Relaxed structures: La6Cu2SiGeSe14

A uniaxial stress strained La6Cu2SiGeSe14 along [1-100]. Positive strain is tensile. The atoms and the rest of the lattice relaxed, so that the only stress is the imposed one.

La6Cu2SiGeSe14 (P3), relaxed in r2SCAN (our DFT code):
{"group": "P3", "cell": {"a": 10.778, "c": 6.164}, "sites": [["Cu", "1a", 0, 0, 0.0281], ["Cu", "1a", 0, 0, 0.5285], ["Ge", "1b", "1/3", "2/3", 0.4161], ["La", "3d", 0.1272, 0.7722, 0.0019], ["La", "3d", 0.3564, 0.1284, 0.5011], ["Se", "1b", "1/3", "2/3", 0.7932], ["Se", "1c", "2/3", "1/3", 0.2779], ["Se", "3d", 0.0901, 0.8391, 0.5182], ["Se", "3d", 0.1025, 0.5203, 0.2647], ["Se", "3d", 0.2505, 0.0897, 0.0178], ["Se", "3d", 0.5249, 0.4152, 0.77], ["Si", "1c", "2/3", "1/3", 0.9125]]}

La6Cu2SiGeSe14 (P3), -1.2% uniaxial strain along [1-100], relaxed in PBEsol (VASP):
24
Lattice="9.0936 0.0003 -5.3266 -9.0946 0.0003 -5.3283 0 6.0837 -0.0003" pbc="T T T"
Se -1.476 3.133 -8.804
Se 0.848 0.096 -8.451
La -2.06 0.01 -8.081
La 1.197 3.044 -7.554
Se 3.812 4.7 -7.305
Se -4.38 1.611 -7.045
La 5.837 3.04 -5.829
Se 6.775 0.093 -5.695
Se -0.87 1.594 -5.647
Cu -9.089 0.167 -5.33
Se 3.014 1.741 -5.317
Ge -3.025 2.544 -5.324
Cu 9.088 3.211 -5.326
Se -3.012 4.879 -5.34
Si 3.023 5.565 -5.33
Se -6.771 3.138 -4.964
Se 0.936 4.673 -5.02
La -5.849 0.004 -4.82
Se 4.335 4.691 -3.663
Se -3.839 1.619 -3.282
La -1.186 0.008 -3.095
La 2.058 3.047 -2.59
Se -0.854 3.14 -2.208
Se 1.476 0.089 -1.846

La6Cu2SiGeSe14 (P3), -1.2% uniaxial strain along [1-100], relaxed in HSE06 (our DFT code):
24
Lattice="9.2142 -0.0003 -5.3948 -9.2155 0.0016 -5.3971 -0.0006 6.1617 -0.0007" pbc="T T T"
Se -1.503 3.192 -8.93
Se 0.843 0.116 -8.56
La -2.101 0.012 -8.196
La 1.193 3.083 -7.642
Se 3.829 4.747 -7.364
Se -4.424 1.631 -7.09
La 5.919 3.078 -5.923
Se 6.874 0.112 -5.78
Se -0.93 1.614 -5.73
Cu -9.21 0.194 -5.399
Se 3.057 1.718 -5.388
Ge -3.066 2.57 -5.393
Cu 9.209 3.275 -5.394
Se -3.058 4.89 -5.407
Si 3.064 5.626 -5.397
Se 0.994 4.726 -5.072
Se -6.87 3.197 -5.014
La -5.933 0.004 -4.865
Se 4.381 4.74 -3.754
Se -3.857 1.636 -3.364
La -1.184 0.008 -3.142
La 2.1 3.087 -2.612
Se -0.849 3.198 -2.237
Se 1.5 0.108 -1.857

La6Cu2SiGeSe14 (P3), -2.4% uniaxial strain along [1-100], relaxed in r2SCAN (our DFT code):
24
Lattice="9.1081 -0.0007 -5.4082 -9.1106 0.001 -5.4125 -0.0006 6.2294 -0.0002" pbc="T T T"
Se -1.469 3.24 -8.95
Se 0.855 0.138 -8.611
La -2.064 0 -8.209
La 1.212 3.101 -7.673
Se 3.814 4.811 -7.38
Se -4.365 1.654 -7.125
La 5.835 3.092 -5.906
Se 6.796 0.134 -5.772
Se -0.894 1.623 -5.722
Cu -9.099 0.216 -5.415
Se 3.009 1.703 -5.392
Ge -3.026 2.585 -5.405
Cu 9.096 3.329 -5.406
Se -3.009 4.915 -5.431
Si 3.023 5.674 -5.412
Se -6.794 3.254 -5.052
Se 0.954 4.769 -5.108
La -5.85 6.216 -4.912
Se 4.322 4.798 -3.748
Se -3.846 1.667 -3.374
La -1.205 6.224 -3.139
La 2.061 3.11 -2.627
Se -0.862 3.254 -2.214
Se 1.465 0.123 -1.866

La6Cu2SiGeSe14 (P3), -2.4% uniaxial strain along [1-100], relaxed in PBEsol (our DFT code):
24
Lattice="8.9793 0.0016 -5.3366 -8.9827 0.0007 -5.3424 0.0003 6.1104 -0.0013" pbc="T T T"
Se -1.464 3.149 -8.819
Se 0.852 0.107 -8.48
La -2.033 0.009 -8.102
La 1.198 3.052 -7.579
Se 3.778 4.734 -7.318
Se -4.323 1.624 -7.061
La 5.75 3.045 -5.826
Se 6.678 0.103 -5.698
Se -0.84 1.588 -5.65
Se -2.955 4.888 -5.365
Cu -8.971 0.181 -5.345
Se 2.958 1.736 -5.319
Ge -2.982 2.554 -5.331
Cu 8.968 3.238 -5.335
Si 2.977 5.587 -5.344
Se -6.675 3.161 -4.986
Se 0.902 4.68 -5.04
La -5.763 6.106 -4.849
Se 4.277 4.716 -3.671
Se -3.811 1.64 -3.291
La -1.189 0.004 -3.095
La 2.028 3.058 -2.594
Se -0.86 3.165 -2.204
Se 1.461 0.091 -1.856

La6Cu2SiGeSe14 (P3), -2.4% uniaxial strain along [1-100], relaxed in HSE06 (our DFT code):
24
Lattice="9.101 -0.0004 -5.4052 -9.1048 0.0007 -5.4116 -0.0004 6.1919 -0.0002" pbc="T T T"
Se -1.49 3.211 -8.94
Se 0.849 0.126 -8.586
La -2.073 0.007 -8.217
La 1.196 3.089 -7.666
Se 3.796 4.78 -7.376
Se -4.37 1.639 -7.11
La 5.833 3.081 -5.916
Se 6.774 0.122 -5.783
Se -0.901 1.608 -5.733
Cu -9.094 0.209 -5.415
Se 3.006 1.711 -5.389
Ge -3.025 2.578 -5.404
Cu 9.09 3.305 -5.403
Se -3.005 4.905 -5.429
Si 3.02 5.649 -5.41
Se 0.959 4.735 -5.093
Se -6.772 3.222 -5.037
La -5.849 6.185 -4.897
Se 4.326 4.767 -3.759
Se -3.828 1.653 -3.374
La -1.188 0.001 -3.142
La 2.069 3.099 -2.617
Se -0.858 3.224 -2.235
Se 1.485 0.113 -1.872

La6Cu2SiGeSe14 (P3), -3.6% uniaxial strain along [1-100], relaxed in r2SCAN (our DFT code):
24
Lattice="8.9945 -0.0005 -5.4123 -9.0002 0.0016 -5.4217 -0.0007 6.2729 -0.0006" pbc="T T T"
Se -1.448 3.274 -8.946
Se 0.867 0.159 -8.63
La -2.029 6.263 -8.213
La 1.226 3.107 -7.693
Se 3.789 4.85 -7.385
Se -4.308 1.667 -7.142
La 5.747 3.097 -5.883
Se 6.696 0.155 -5.758
Se -0.863 1.62 -5.713
Cu -8.982 0.249 -5.425
Se 2.958 1.694 -5.39
Ge -2.986 2.597 -5.409
Cu 8.977 3.381 -5.41
Se -2.958 4.931 -5.447
Si 2.98 5.705 -5.42
Se -6.696 3.296 -5.08
Se 0.919 4.787 -5.13
La -5.765 6.245 -4.95
Se 4.264 4.831 -3.743
Se -3.826 1.684 -3.381
La -1.222 6.254 -3.134
La 2.022 3.121 -2.64
Se -0.878 3.297 -2.209
Se 1.442 0.136 -1.885

La6Cu2SiGeSe14 (P3), -3.6% uniaxial strain along [1-100], relaxed in PBEsol (our DFT code):
24
Lattice="8.8664 0.0024 -5.3439 -8.8748 0.0016 -5.358 0.0003 6.1433 -0.0023" pbc="T T T"
Se -1.451 3.172 -8.827
Se 0.859 0.122 -8.505
La -2.004 0.004 -8.118
La 1.204 3.059 -7.604
Se 3.749 4.769 -7.333
Se -4.269 1.637 -7.08
La 5.661 3.05 -5.815
Se 6.577 0.118 -5.695
Se -0.812 1.582 -5.65
Cu -8.856 0.206 -5.362
Se -2.9 4.899 -5.388
Si 2.933 5.611 -5.359
Se 2.901 1.729 -5.321
Ge -2.942 2.564 -5.338
Cu 8.849 3.278 -5.343
Se 0.868 4.689 -5.064
Se -6.579 3.192 -5.014
La -5.678 6.128 -4.886
Se 4.218 4.744 -3.673
Se -3.79 1.66 -3.299
La -1.2 6.139 -3.095
La 1.994 3.069 -2.603
Se -0.873 3.196 -2.203
Se 1.444 0.096 -1.872

La6Cu2SiGeSe14 (P3), -3.6% uniaxial strain along [1-100], relaxed in HSE06 (our DFT code):
24
Lattice="8.9872 0.0023 -5.4104 -8.9948 -0.0003 -5.4229 0.0009 6.2314 -0.0011" pbc="T T T"
Se -1.472 3.241 -8.941
Se 0.86 0.145 -8.607
La -2.039 6.232 -8.226
La 1.205 3.096 -7.687
Se 3.768 4.818 -7.384
Se -4.315 1.652 -7.127
La 5.746 3.087 -5.898
Se 6.673 0.141 -5.775
Se -0.87 1.605 -5.728
Cu -8.977 0.238 -5.427
Se 2.954 1.705 -5.39
Ge -2.985 2.588 -5.409
Cu 8.971 3.357 -5.408
Se -2.952 4.919 -5.448
Si 2.977 5.678 -5.419
Se -6.674 3.259 -5.064
Se 0.925 4.75 -5.115
La -5.764 6.209 -4.934
Se 4.269 4.8 -3.756
Se -3.806 1.67 -3.382
La -1.2 6.221 -3.14
La 2.032 3.111 -2.628
Se -0.872 3.262 -2.231
Se 1.465 0.123 -1.889

La6Cu2SiGeSe14 (P3), -3.6% uniaxial strain along [1-100], other dimensions held, relaxed in r2SCAN (our DFT code):
24
Lattice="8.9974 0 -5.3886 -8.9974 0 -5.3886 0 6.1641 0" pbc="T T T"
Se -1.452 3.188 -8.901
Se 0.862 0.122 -8.573
La -2.031 0.001 -8.169
La 1.219 3.069 -7.647
Se 3.79 4.781 -7.359
Se -4.31 1.647 -7.11
La 5.754 3.061 -5.869
Se 6.7 0.12 -5.744
Se -0.855 1.608 -5.687
Cu -8.981 0.199 -5.392
Se 2.965 1.704 -5.364
Ge -2.984 2.56 -5.379
Cu 8.982 3.283 -5.387
Se -2.959 4.88 -5.415
Si 2.982 5.62 -5.393
Se 0.92 4.722 -5.099
Se -6.694 3.205 -5.038
La -5.765 6.15 -4.905
Se 4.27 4.761 -3.719
Se -3.821 1.666 -3.348
La -1.207 6.159 -3.123
La 2.03 3.079 -2.626
Se -0.868 3.207 -2.209
Se 1.452 0.105 -1.872

La6Cu2SiGeSe14 (P3), -3.6% uniaxial strain along [1-100], other dimensions held, relaxed in PBEsol (our DFT code):
24
Lattice="8.8706 0 -5.3127 -8.8706 0 -5.3127 0 6.0576 0" pbc="T T T"
Se -1.438 3.113 -8.75
Se 0.87 0.099 -8.434
La -1.988 0.002 -8.045
La 1.218 3.018 -7.55
Se 3.764 4.705 -7.292
Se -4.264 1.621 -7.046
La 5.669 3.011 -5.771
Se 6.579 0.095 -5.654
Se -0.802 1.575 -5.602
Cu -8.854 0.186 -5.316
Se 2.912 1.729 -5.286
Ge -2.941 2.527 -5.298
Cu 8.855 3.215 -5.312
Se -2.904 4.851 -5.342
Si 2.939 5.533 -5.321
Se -6.573 3.127 -4.977
Se 0.866 4.637 -5.033
La -5.678 6.046 -4.849
Se 4.224 4.685 -3.631
Se -3.796 1.64 -3.261
La -1.205 6.056 -3.07
La 1.986 3.026 -2.598
Se -0.876 3.132 -2.197
Se 1.439 0.081 -1.871

La6Cu2SiGeSe14 (P3), -3.6% uniaxial strain along [1-100], other dimensions held, relaxed in HSE06 (our DFT code):
24
Lattice="8.991 0 -5.3848 -8.991 0 -5.3848 0 6.1318 0" pbc="T T T"
Se -1.468 3.166 -8.884
Se 0.861 0.114 -8.546
La -2.035 0.004 -8.169
La 1.208 3.056 -7.638
Se 3.776 4.75 -7.352
Se -4.311 1.635 -7.095
La 5.752 3.048 -5.873
Se 6.677 0.111 -5.75
Se -0.861 1.593 -5.694
Cu -8.975 0.205 -5.388
Se 2.961 1.712 -5.36
Ge -2.981 2.555 -5.374
Cu 8.976 3.272 -5.383
Se -2.954 4.869 -5.412
Si 2.979 5.597 -5.39
Se 0.924 4.688 -5.085
Se -6.671 3.18 -5.024
La -5.763 6.12 -4.893
Se 4.272 4.732 -3.726
Se -3.807 1.653 -3.347
La -1.196 6.13 -3.124
La 2.034 3.067 -2.618
Se -0.867 3.183 -2.228
Se 1.468 0.098 -1.882
